Computed properties of Bi2ZrO5 (Cmc21)

Bi2ZrO5 was derived from Bi2TiO5 (Cmc21) by replacing Ti by Zr.

How was it computed?
The geometry is from PBEsol (our DFT code, 420 eV cutoff) under symmetry constraints. Values from the hybrid HSE06 (our DFT code) and the machine-learned potential PET-OMat-S follow a separate relaxation.

Computing times, on virtual CPUs of a shared AMD EPYC server
Method | k-points | One run
PBEsol (our DFT code) | 6×6×6 | 2 min on 1 CPU
r2SCAN (our DFT code) | 6×6×6 | 1.9 min on 1 CPU
HSE06 (our DFT code) | 6×6×6 | 75 s on 12 CPUs
DD-RSH-CAM (VASP) | 4×4×3 | not given
HSE06 (VASP) | 4×4×3 | not given
PET-OMat-S | n/a | under 1 s on 1 CPU
One run is the wall time to compute the 16-atom cell from scratch, at fixed geometry with those k-points, plus any analysis of its bands, orbitals and charges, which differs between methods. One run of DD-RSH-CAM (VASP) leaves out the run for its permittivity.

Spin-orbit coupling is left out of the properties listed below, though the crystal holds Bi.

Where are the atoms?
The crystal is orthorhombic (Cmc21). Its primitive cell in POSCAR format:
Bi2ZrO5
1.0
8.2765 -2.8134 0
8.2765 2.8134 0
0 0 5.5507
O Zr Bi
10 2 4
Direct
0.3904 0.6096 0.1751
0.6096 0.3904 0.6751
0.2349 0.9613 0.6307
0.7651 0.0387 0.1307
0.0387 0.7651 0.6307
0.9613 0.2349 0.1307
0.2716 0.2271 0.2842
0.7284 0.7729 0.7842
0.7729 0.7284 0.2842
0.2271 0.2716 0.7842
0.2929 0.7071 0.5215
0.7071 0.2929 0.0215
0.3793 0.9674 0.0001
0.6207 0.0326 0.5001
0.0326 0.6207 0.0001
0.9674 0.3793 0.5001

What is known of its stability?
At 0 K, PBEsol finds no imaginary vibration at the zone centre.

What does the calculation predict?
Property | PBEsol | HSE06 | PET-OMat-S
Band gap (eV) | 2.64 | 3.69 | n/a
Formation energy (eV/atom) | −1.988 | −1.943 | n/a
Volume per atom (Å³) | 16.16 | 17.33 | 17.32
Bulk modulus (GPa) | n/a | n/a | 21
Harmonic-mean electron mass (m_e) | n/a | 0.423 | n/a

In PBEsol the gap is direct; the valence edge is mainly O p. TASK in the program GPAW has no result, as it didn't converge within the allowed steps.